Relaxed structures: PtTe2

One point defect at a time was put into PtTe2: Te vacancy; Te-on-Pt antisite; Pt interstitial. The perfect cell has 27 atoms. Its lattice was held, and the atoms relaxed.

A neutral Te-on-Pt antisite in PtTe2 (P-3m1), 27-atom cell, relaxed in PBE+D3(BJ) (VASP):
{"group": "R-3m", "cell": {"a": 12.151, "c": 15.303}, "sites": [["Pt", "6c", 0, 0, 0.3334], ["Pt", "18f", 0, 0.3359, 0], ["Te", "3a", 0, 0, 0], ["Te", "18h", 0.0917, 0.5459, 0.5707], ["Te", "18h", 0.1101, 0.2201, 0.5752], ["Te", "18h", 0.111, 0.2221, 0.2446]]}

A neutral Pt interstitial in PtTe2 (P-3m1), 27-atom cell, relaxed in PBE+D3(BJ) (VASP):
{"group": "R-3m", "cell": {"a": 12.151, "c": 15.303}, "sites": [["Pt", "3a", 0, 0, 0], ["Pt", "3b", 0, 0, 0.5], ["Pt", "6c", 0, 0, 0.1803], ["Pt", "18g", 0, 0.3345, 0.5], ["Te", "18h", 0.1056, 0.5528, 0.7505], ["Te", "18h", 0.1072, 0.5536, 0.4069], ["Te", "18h", 0.1107, 0.2214, 0.4106]]}
